Relaxed structures: Pb3Sn2S3Te2

In Pb3Sn2S3Te2, one S atom in 9 (next to 5 Pb and 1 Sn) was replaced by P, As or Se. All runs used one cell of 30 atoms, in which the atoms and the lattice relaxed.

Pb3Sn2S3Te2 (Cm), relaxed in r2SCAN:
{"group": "Cm", "cell": {"a": 14.251, "b": 4.327, "c": 11.042, "beta": 118.63}, "sites": [["Pb", "2a", 0.1971, 0, 0.7606], ["Pb", "2a", 0.4046, 0, 0.5935], ["Pb", "2a", 0.478, 0.5, 0.9801], ["S", "2a", 0.0052, 0, 0.5219], ["S", "2a", 0.3068, 0.5, 0.7072], ["S", "2a", 0.4072, 0, 0.1315], ["Sn", "2a", 0.0809, 0.5, 0.3792], ["Sn", "2a", 0.3105, 0.5, 0.1948], ["Te", "2a", 0.1117, 0.5, 0.9227], ["Te", "2a", 0.1979, 0, 0.3084]]}

Pb3Sn2S3Te2 (Cm), relaxed in PBEsol:
{"group": "Cm", "cell": {"a": 14.176, "b": 4.268, "c": 10.588, "beta": 117.78}, "sites": [["Pb", "2a", 0.1941, 0, 0.7624], ["Pb", "2a", 0.4013, 0, 0.5978], ["Pb", "2a", 0.4767, 0.5, 0.9857], ["S", "2a", 0.0051, 0, 0.5106], ["S", "2a", 0.3091, 0.5, 0.7033], ["S", "2a", 0.4097, 0, 0.1271], ["Sn", "2a", 0.079, 0.5, 0.3852], ["Sn", "2a", 0.3101, 0.5, 0.2004], ["Te", "2a", 0.1139, 0.5, 0.9202], ["Te", "2a", 0.201, 0, 0.3071]]}

Pb3Sn2S3Te2 (Cm), relaxed in r2SCAN+rVV10:
{"group": "Cm", "cell": {"a": 14.19, "b": 4.306, "c": 10.804, "beta": 118.34}, "sites": [["Pb", "2a", 0.1969, 0, 0.7631], ["Pb", "2a", 0.4032, 0, 0.5955], ["Pb", "2a", 0.477, 0.5, 0.9827], ["S", "2a", 0.006, 0, 0.5176], ["S", "2a", 0.3072, 0.5, 0.7032], ["S", "2a", 0.408, 0, 0.1288], ["Sn", "2a", 0.0804, 0.5, 0.3828], ["Sn", "2a", 0.3102, 0.5, 0.1979], ["Te", "2a", 0.1125, 0.5, 0.9213], ["Te", "2a", 0.1987, 0, 0.3069]]}

P substituting for S (next to 5 Pb and 1 Sn) in Pb3Sn2S3Te2 (Cm), 1 in 9, relaxed in r2SCAN:
30
Lattice="-7.1049 -6.4808 0.0202 7.1049 -6.4808 -0.0202 -5.193 0 9.5352" pbc="T T T"
Pb 0.222 -8.668 0.118
Pb -6.883 -6.454 0.138
Pb 0.241 -4.321 0.246
Te -1.954 -6.479 0.748
Te -1.954 -2.163 0.748
Te -2.03 -10.801 0.771
Pb -4.036 -4.321 2.214
Pb -4.068 -8.666 2.321
Pb 3.037 -6.456 2.301
S 1.22 -8.65 2.813
S -5.885 -6.472 2.833
P 1.241 -4.321 2.996
Pb -0.677 -6.358 3.813
Pb -0.677 -2.284 3.813
Pb -0.704 -10.801 3.871
S -2.576 -4.321 4.57
S -2.664 -12.808 4.72
S -2.664 -8.795 4.72
Sn -4.433 -10.801 5.628
Sn -4.375 -6.514 5.893
Sn -4.375 -2.128 5.893
Te -6.442 -8.626 6.641
Te 0.663 -6.496 6.62
Te -6.368 -4.321 6.64
Sn -1.487 -8.692 7.601
Sn -8.592 -6.43 7.621
Sn -1.463 -4.321 7.638
S -3.159 -10.801 8.248
S -3.184 -6.553 8.283
S -3.184 -2.088 8.283

P substituting for S (next to 5 Pb and 1 Sn) in Pb3Sn2S3Te2 (Cm), 1 in 9, relaxed in PBEsol:
30
Lattice="-7.0383 -6.3898 0.0014 7.0383 -6.3898 -0.0014 -5.1201 0 9.2299" pbc="T T T"
Pb 0.283 -8.539 0.091
Pb -6.755 -6.37 0.092
Pb 0.282 -4.26 0.15
Te -1.981 -10.65 0.755
Te -1.942 -6.391 0.755
Te -1.942 -2.128 0.755
Pb -3.978 -4.26 2.006
Pb -4.001 -8.546 2.117
Pb 3.038 -6.364 2.116
S 1.235 -8.518 2.899
S -5.804 -6.391 2.901
P 1.252 -4.26 2.927
Pb -0.689 -10.65 3.715
Pb -0.64 -6.305 3.677
Pb -0.64 -2.214 3.677
S -2.582 -4.26 4.521
S -2.621 -12.703 4.579
S -2.621 -8.596 4.579
Sn -4.427 -10.65 5.376
Sn -4.349 -6.392 5.544
Sn -4.349 -2.128 5.544
Te -6.369 -8.496 6.504
Te 0.67 -6.413 6.502
Te -6.339 -4.26 6.48
Sn -1.485 -8.54 7.32
Sn -8.524 -6.37 7.322
Sn -1.478 -4.26 7.313
S -3.146 -6.408 8.09
S -3.146 -2.111 8.09
S -3.111 -10.65 8.207

P substituting for S (next to 5 Pb and 1 Sn) in Pb3Sn2S3Te2 (Cm), 1 in 9, relaxed in r2SCAN+rVV10:
30
Lattice="-7.0713 -6.4365 0.0126 7.0713 -6.4365 -0.0126 -5.1588 0 9.3782" pbc="T T T"
Pb 0.254 -8.613 0.106
Pb -6.818 -6.405 0.118
Pb 0.26 -4.291 0.192
Te -2.008 -10.727 0.766
Te -1.946 -6.434 0.754
Te -1.946 -2.148 0.754
Pb -4.011 -4.291 2.115
Pb -4.041 -8.601 2.213
Pb 3.031 -6.417 2.201
S 1.218 -8.586 2.85
S -5.854 -6.432 2.863
P 1.245 -4.291 2.967
Pb -0.668 -6.343 3.747
Pb -0.668 -2.239 3.747
Pb -0.697 -10.727 3.788
S -2.581 -4.291 4.544
S -2.648 -12.76 4.635
S -2.648 -8.695 4.635
Sn -4.457 -10.727 5.469
Sn -4.35 -6.455 5.726
Sn -4.35 -2.127 5.726
Te -6.405 -8.559 6.567
Te 0.667 -6.46 6.554
Te -6.346 -4.291 6.553
Sn -1.484 -8.631 7.469
Sn -8.556 -6.388 7.482
Sn -1.457 -4.291 7.471
S -3.164 -6.485 8.174
S -3.164 -2.097 8.174
S -3.126 -10.727 8.257

As substituting for S (next to 5 Pb and 1 Sn) in Pb3Sn2S3Te2 (Cm), 1 in 9, relaxed in r2SCAN:
30
Lattice="-7.1194 -6.4928 0.0117 7.1194 -6.4928 -0.0117 -5.1927 0 9.5582" pbc="T T T"
Pb 0.215 -8.68 0.121
Pb -6.905 -6.47 0.133
Pb 0.233 -4.329 0.195
Te -1.956 -6.486 0.738
Te -1.956 -2.171 0.738
Te -2.036 -10.821 0.77
Pb -4.043 -4.329 2.224
Pb -4.04 -8.646 2.336
Pb 3.079 -6.504 2.324
S 1.219 -8.674 2.811
S -5.9 -6.476 2.823
As 1.237 -4.329 2.985
Pb -0.714 -6.407 3.842
Pb -0.714 -2.25 3.842
Pb -0.694 -10.821 3.875
S -2.591 -4.329 4.584
S -2.652 -12.831 4.75
S -2.652 -8.812 4.75
Sn -4.388 -10.821 5.706
Sn -4.38 -6.517 5.912
Sn -4.38 -2.14 5.912
Te -6.446 -8.644 6.646
Te 0.673 -6.505 6.634
Te -6.386 -4.329 6.636
Sn -1.472 -8.684 7.621
Sn -8.592 -6.466 7.633
Sn -1.45 -4.329 7.665
S -3.16 -10.821 8.25
S -3.185 -6.556 8.296
S -3.185 -2.101 8.296

As substituting for S (next to 5 Pb and 1 Sn) in Pb3Sn2S3Te2 (Cm), 1 in 9, relaxed in PBEsol:
30
Lattice="-7.0517 -6.4026 -0.0073 7.0517 -6.4026 0.0073 -5.1182 0 9.261" pbc="T T T"
Pb 0.268 -8.555 0.098
Pb -6.784 -6.385 0.091
Pb 0.281 -4.268 0.12
Te -1.994 -10.671 0.749
Te -1.937 -6.392 0.739
Te -1.937 -2.144 0.739
Pb -3.984 -4.268 2.048
Pb -3.976 -8.53 2.152
Pb 3.076 -6.409 2.159
S 1.229 -8.546 2.874
S -5.822 -6.393 2.867
As 1.244 -4.268 2.929
Pb -0.679 -10.671 3.725
Pb -0.682 -6.363 3.709
Pb -0.682 -2.173 3.709
S -2.591 -4.268 4.52
S -2.61 -12.721 4.611
S -2.61 -8.621 4.611
Sn -4.385 -10.671 5.48
Sn -4.343 -6.403 5.592
Sn -4.343 -2.134 5.592
Te -6.37 -8.517 6.502
Te 0.682 -6.423 6.509
Te -6.349 -4.268 6.472
Sn -1.471 -8.553 7.358
Sn -8.522 -6.386 7.351
Sn -1.456 -4.268 7.352
S -3.141 -6.426 8.09
S -3.141 -2.111 8.09
S -3.119 -10.671 8.178

As substituting for S (next to 5 Pb and 1 Sn) in Pb3Sn2S3Te2 (Cm), 1 in 9, relaxed in r2SCAN+rVV10:
30
Lattice="-7.0839 -6.4504 0.0037 7.0839 -6.4504 -0.0037 -5.1562 0 9.4032" pbc="T T T"
Pb 0.241 -8.625 0.108
Pb -6.843 -6.427 0.112
Pb 0.259 -4.3 0.159
Te -1.946 -6.44 0.74
Te -1.946 -2.161 0.74
Te -2.018 -10.751 0.762
Pb -4.019 -4.3 2.141
Pb -4.015 -8.591 2.238
Pb 3.069 -6.46 2.234
S 1.214 -8.613 2.838
S -5.869 -6.438 2.842
As 1.238 -4.3 2.958
Pb -0.686 -10.751 3.794
Pb -0.701 -6.391 3.772
Pb -0.701 -2.21 3.772
S -2.596 -4.3 4.545
S -2.637 -12.778 4.671
S -2.637 -8.723 4.671
Sn -4.394 -10.751 5.582
Sn -4.35 -6.465 5.759
Sn -4.35 -2.136 5.759
Te -6.36 -4.3 6.546
Te -6.407 -8.582 6.567
Te 0.676 -6.469 6.564
Sn -1.465 -8.631 7.49
Sn -8.549 -6.42 7.493
Sn -1.44 -4.3 7.505
S -3.138 -10.751 8.209
S -3.161 -6.499 8.188
S -3.161 -2.102 8.188

Se substituting for S (next to 5 Pb and 1 Sn) in Pb3Sn2S3Te2 (Cm), 1 in 9, relaxed in r2SCAN:
30
Lattice="-7.1441 -6.5074 0.0273 7.1441 -6.5074 -0.0273 -5.234 0 9.7179" pbc="T T T"
Pb 0.202 -4.338 0.109
Pb 0.215 -8.681 0.191
Pb -6.929 -6.503 0.219
Te -1.987 -6.496 0.749
Te -1.987 -2.18 0.749
Te -2.004 -10.846 0.758
Pb -4.026 -8.627 2.332
Pb 3.118 -6.557 2.305
Pb -4.065 -4.338 2.34
S 1.224 -8.683 2.831
S -5.921 -6.5 2.859
Se 1.217 -4.338 2.871
Pb -0.768 -10.846 3.934
Pb -0.785 -6.53 3.972
Pb -0.785 -2.147 3.972
S 4.547 -6.48 4.641
S -2.597 -8.704 4.668
S -2.587 -4.338 4.658
Sn -4.396 -10.846 6.039
Sn -4.407 -6.51 6.036
Sn -4.407 -2.166 6.036
Te -6.455 -8.674 6.736
Te 0.689 -6.51 6.708
Te -6.454 -4.338 6.714
Sn -1.503 -8.678 7.819
Sn -8.647 -6.506 7.846
Sn -1.493 -4.338 7.809
S -3.219 -10.846 8.448
S -3.225 -6.51 8.422
S -3.225 -2.166 8.422

Se substituting for S (next to 5 Pb and 1 Sn) in Pb3Sn2S3Te2 (Cm), 1 in 9, relaxed in PBEsol:
30
Lattice="-7.1013 -6.4188 -0.0791 7.1013 -6.4188 0.0791 -5.0595 0 9.3274" pbc="T T T"
Pb 0.259 -8.56 0.137
Pb -6.842 -6.417 0.058
Pb 0.267 -4.279 0.063
Te -2.024 -10.698 0.724
Te -1.995 -6.396 0.718
Te -1.995 -2.162 0.718
Pb -3.92 -8.515 2.175
Pb -3.957 -4.279 2.182
Pb 3.181 -6.462 2.254
S -5.893 -6.413 2.718
S 1.209 -8.564 2.797
Se 1.221 -4.279 2.836
Pb -0.636 -10.698 3.755
Pb -0.669 -6.467 3.796
Pb -0.669 -2.091 3.796
S -2.568 -8.588 4.578
S -2.557 -4.279 4.565
S 4.533 -6.389 4.657
Sn -4.242 -10.698 5.732
Sn -4.241 -6.419 5.717
Sn -4.241 -2.14 5.717
Te -6.366 -8.552 6.44
Te -6.365 -4.279 6.416
Te 0.735 -6.425 6.519
Sn -8.451 -6.413 7.42
Sn -1.349 -8.564 7.499
Sn -1.342 -4.279 7.481
S -3.13 -6.426 8.141
S -3.13 -2.132 8.141
S -3.128 -10.698 8.175

Se substituting for S (next to 5 Pb and 1 Sn) in Pb3Sn2S3Te2 (Cm), 1 in 9, relaxed in r2SCAN+rVV10:
30
Lattice="-7.1113 -6.4744 -0.0091 7.1113 -6.4744 0.0091 -5.1613 0 9.5225" pbc="T T T"
Pb 0.235 -4.316 0.09
Pb 0.236 -8.636 0.166
Pb -6.875 -6.471 0.157
Te -2.006 -10.791 0.744
Te -1.983 -6.458 0.739
Te -1.983 -2.175 0.739
Pb -3.988 -8.587 2.243
Pb 3.123 -6.52 2.252
Pb -4.024 -4.316 2.256
S 1.212 -8.637 2.826
S -5.9 -6.47 2.817
Se 1.213 -4.316 2.865
Pb -0.718 -10.791 3.841
Pb -0.744 -6.509 3.881
Pb -0.744 -2.123 3.881
S -2.592 -8.664 4.606
S 4.52 -6.443 4.615
S -2.578 -4.316 4.596
Sn -4.328 -10.791 5.884
Sn -4.337 -6.477 5.876
Sn -4.337 -2.155 5.876
Te -6.407 -8.628 6.602
Te 0.704 -6.479 6.611
Te -6.405 -4.316 6.578
Sn -8.554 -6.471 7.642
Sn -1.434 -4.316 7.635
Sn -1.442 -8.636 7.651
S -3.179 -10.791 8.314
S -3.183 -6.48 8.284
S -3.183 -2.153 8.284
